Relaxed structures: Cd2SSe

One point defect at a time was put into Cd2SSe: S vacancy; Se-on-S antisite. The perfect cell has 36 atoms. Its lattice was held, and the atoms relaxed.

A neutral S vacancy in Cd2SSe (P3m1), 36-atom cell, relaxed in PBEsol (VASP):
35
Lattice="0 7.3013 6.8838 -6.3231 3.6506 -6.8838 -6.3231 -3.6506 6.8838" pbc="T T T"
Cd -6.563 3.512 -2.692
Cd -6.492 1.616 -0.36
Cd -8.17 4.522 -0.36
Cd -10.642 1.157 0.044
Cd -2.15 1.19 -0.005
Cd -6.367 8.494 -0.005
Cd -3.651 5.193 0.108
Se -6.371 1.252 2.35
Se -8.424 4.808 2.35
Se -4.194 4.88 2.619
Se -10.801 1.065 2.74
Se -2.062 1.156 2.66
Se -6.353 8.588 2.66
Cd -4.296 0.014 3.431
Cd -8.478 0.079 3.419
Cd -10.493 3.57 3.419
Cd -8.459 7.224 3.431
Cd -6.384 3.615 3.458
Cd -2.067 3.616 3.559
Cd -4.224 7.354 3.559
S -4.205 -0.094 5.987
S -8.327 -0.019 5.994
S -10.503 3.749 5.994
S -6.308 3.659 5.982
S -8.507 7.357 5.987
S -2.072 3.511 6.084
S -4.318 7.401 6.084
Cd -4.183 4.886 6.747
Cd -6.203 1.227 6.8
Cd -8.362 4.966 6.8
Se -6.304 1.21 9.443
Se -8.427 4.887 9.443
Se -4.231 4.858 9.391
Cd -6.322 3.651 10.4
S -6.393 3.61 12.931

A neutral Se-on-S antisite in Cd2SSe (P3m1), 36-atom cell, relaxed in PBEsol (VASP):
{"group": "R3m", "cell": {"a": 12.646, "c": 20.651}, "sites": [["Cd", "3a", 0, 0, 0.1656], ["Cd", "3a", 0, 0, 0.5034], ["Cd", "3a", 0, 0, 0.8373], ["Cd", "9b", 0.1043, 0.5522, 0.9981], ["Cd", "9b", 0.1107, 0.5554, 0.6624], ["Cd", "9b", 0.1109, 0.2218, 0.6631], ["Cd", "18c", 0.0007, 0.3336, 0.8373], ["S", "3a", 0, 0, 0.626], ["S", "3a", 0, 0, 0.9595], ["S", "18c", 0, 0.3346, 0.2928], ["Se", "3a", 0, 0, 0.2924], ["Se", "9b", 0.1093, 0.5546, 0.79], ["Se", "9b", 0.1103, 0.5551, 0.1255], ["Se", "9b", 0.111, 0.222, 0.7911]]}
